Crystal record: AgFeSiO4 (Pnma)

The starting structure is that of LiCrSiO4 (Pnma), with Cr replaced by Fe, and Li replaced by Ag.

VASP relaxed the atoms and the lattice in PBE+U, with PBE PAW potentials (O, Si, Fe_pv, Ag), a 520 eV cutoff, Gaussian smearing of 0.05 eV, U = 5.3 eV on Fe d and 2×4×5 k-points along the computed cell's own vectors. r2SCAN was run once at that geometry, with no U, from the same starting spins. The spins are collinear and spin–orbit coupling is left out, so no moment has an orbital part. An atom's moment is the part within a sphere round it, so the atoms' moments needn't add up to the cell's. In a test, such moments on V to Ni lay typically 0.2 to 0.4 μB from measured ordered moments. In a test, a search of spin orders like the one below ended with antiparallel spins for three in four known antiferromagnets, and with parallel ones for seven in eight ferromagnets.

Computing times, on virtual CPUs of a shared Intel Xeon server
Method | k-points | Work | Runs | Total CPU time
PBE+U (VASP) | 2×4×5 | 1 cell of 28 atoms, relaxed | 6 | 4.5 h
r2SCAN (VASP) | 2×4×5 | 1 cell of 28 atoms, fixed geometry | 1 | 3.5 h
A total includes any relaxation, mostly from another method's geometry, and further runs for band edges, spin states, other properties or references, whose cells and meshes can differ.

The PBE+U formation energy is against the pure elements, each relaxed by the same method but with no U on Fe. It includes the fitted corrections of Wang et al. (2021) that the Materials Project uses: −0.687 eV for each O and −2.256 eV for each Fe. In a test on known compounds, such values lay typically 0.05 eV per atom from measured enthalpies, and over 0.18 in one case of ten. It doesn't show whether the crystal is stable against other compounds.

The crystal is orthorhombic (Pnma). Its 28-atom cell in POSCAR format:
AgFeSiO4
1.0
10.566 0 0
0 6.1166 0
0 0 5.1412
O Si Fe Ag
16 4 4 4
Direct
0.0427 0.25 0.1114
0.5427 0.25 0.3886
0.4573 0.75 0.6114
0.9573 0.75 0.8886
0.6289 0.75 0.2267
0.1289 0.75 0.2733
0.8711 0.25 0.7267
0.3711 0.25 0.7733
0.8145 0.0454 0.1906
0.8145 0.4546 0.1906
0.3145 0.4546 0.3094
0.3145 0.0454 0.3094
0.6855 0.5454 0.6906
0.6855 0.9546 0.6906
0.1855 0.9546 0.8094
0.1855 0.5454 0.8094
0.8901 0.25 0.0426
0.3901 0.25 0.4574
0.6099 0.75 0.5426
0.1099 0.75 0.9574
0.2805 0.75 0.5005
0.2195 0.25 0.0005
0.7805 0.75 0.9995
0.7195 0.25 0.4995
0.5 0 0
0 0 0.5
0 0.5 0.5
0.5 0.5 0

Spin moments in μB, in the same order of atoms:
PBE+U: −0.10 −0.10 0.10 0.10 0.08 0.08 −0.08 −0.08 0.02 0.02 0.02 0.02 −0.02 −0.02 −0.02 −0.02 −0.01 −0.01 0.01 0.01 4.30 −4.30 4.30 −4.30 0.00 0.00 0.00 0.00
r2SCAN: −0.13 −0.13 0.13 0.13 0.11 0.11 −0.11 −0.11 0.03 0.03 0.03 0.03 −0.03 −0.03 −0.03 −0.03 −0.01 −0.01 0.01 0.01 4.11 −4.11 4.11 −4.11 0.00 0.00 0.00 0.00

Property | Method and value
Net spin moment of the 28-atom cell | PBE+U gives 0.00 μB, r2SCAN gives 0.00 μB
Formation energy | PBE+U gives −1.980 eV/atom
Volume | PBE+U gives 11.87 Å³ per atom

In PBE+U the state given has antiparallel spins that cancel, and a gap at the computed k-points. Its spins started with sizes of 5 μB on Fe. The crystal was first relaxed from a start with parallel spins, and two other patterns of signs were then tried at that geometry. The lower lay 43 meV per atom of Fe below the first state, so it was relaxed in its turn and is the one given. The first had parallel spins, with a net moment of 20.00 μB for this cell. An order that wasn't tried may lie lower. The relaxation kept the symmetry of the atoms and their starting spins. Any distortions of under 0.02 Å were then averaged out.